Relaxed structures: Pd2CoNiGe2

In Pd2CoNiGe2, every Co atom was replaced by Si or Pt. Each began in the structure of Pd2CoNiGe2, and the atoms and the lattice relaxed within its symmetry.

Pd2CoNiGe2 (P-4m2), relaxed in SG4 (VASP):
{"group": "P-4m2", "cell": {"a": 3.567, "c": 6.235}, "sites": [["Co", "1a", 0, 0, 0], ["Ge", "2g", 0, 0.5, 0.7587], ["Ni", "1b", 0.5, 0.5, 0], ["Pd", "2g", 0, 0.5, 0.3639]]}

Pd2NiSiGe2 (P-4m2), unstable to distortion according to a learned potential, relaxed in r2SCAN (VASP):
{"group": "P-4m2", "cell": {"a": 3.354, "c": 7.842}, "sites": [["Ge", "2g", 0, 0.5, 0.6137], ["Ni", "1b", 0.5, 0.5, 0], ["Pd", "2g", 0, 0.5, 0.2611], ["Si", "1a", 0, 0, 0]]}

Pd2NiSiGe2 (P-4m2), unstable to distortion according to a learned potential, relaxed in SG4 (VASP):
{"group": "P-4m2", "cell": {"a": 3.342, "c": 7.732}, "sites": [["Ge", "2g", 0, 0.5, 0.6147], ["Ni", "1b", 0.5, 0.5, 0], ["Pd", "2g", 0, 0.5, 0.2606], ["Si", "1a", 0, 0, 0]]}

Pd2NiPtGe2 (P-4m2), relaxed in r2SCAN (VASP):
{"group": "P-4m2", "cell": {"a": 3.718, "c": 6.38}, "sites": [["Ge", "2g", 0, 0.5, 0.7454], ["Ni", "1b", 0.5, 0.5, 0], ["Pd", "2g", 0, 0.5, 0.3653], ["Pt", "1a", 0, 0, 0]]}

Pd2NiPtGe2 (P-4m2), relaxed in PBEsol (VASP):
{"group": "P-4m2", "cell": {"a": 3.686, "c": 6.367}, "sites": [["Ge", "2g", 0, 0.5, 0.7431], ["Ni", "1b", 0.5, 0.5, 0], ["Pd", "2g", 0, 0.5, 0.3635], ["Pt", "1a", 0, 0, 0]]}

Pd2NiPtGe2 (P-4m2), relaxed in SG4 (VASP):
{"group": "P-4m2", "cell": {"a": 3.68, "c": 6.371}, "sites": [["Ge", "2g", 0, 0.5, 0.7429], ["Ni", "1b", 0.5, 0.5, 0], ["Pd", "2g", 0, 0.5, 0.3633], ["Pt", "1a", 0, 0, 0]]}

Pd2NiPtGe2 (P-4m2), held on the lattice of Pd2CoNiGe2, relaxed in r2SCAN (VASP):
{"group": "P-4m2", "cell": {"a": 3.599, "c": 6.233}, "sites": [["Ge", "2g", 0, 0.5, 0.7418], ["Ni", "1b", 0.5, 0.5, 0], ["Pd", "2g", 0, 0.5, 0.3637], ["Pt", "1a", 0, 0, 0]]}

Pd2NiPtGe2 (P-4m2), held on the lattice of Pd2CoNiGe2, relaxed in PBEsol (VASP):
{"group": "P-4m2", "cell": {"a": 3.571, "c": 6.226}, "sites": [["Ge", "2g", 0, 0.5, 0.7401], ["Ni", "1b", 0.5, 0.5, 0], ["Pd", "2g", 0, 0.5, 0.3627], ["Pt", "1a", 0, 0, 0]]}

Pd2NiPtGe2 (P-4m2), held on the lattice of Pd2CoNiGe2, relaxed in SG4 (VASP):
{"group": "P-4m2", "cell": {"a": 3.567, "c": 6.234}, "sites": [["Ge", "2g", 0, 0.5, 0.74], ["Ni", "1b", 0.5, 0.5, 0], ["Pd", "2g", 0, 0.5, 0.3627], ["Pt", "1a", 0, 0, 0]]}
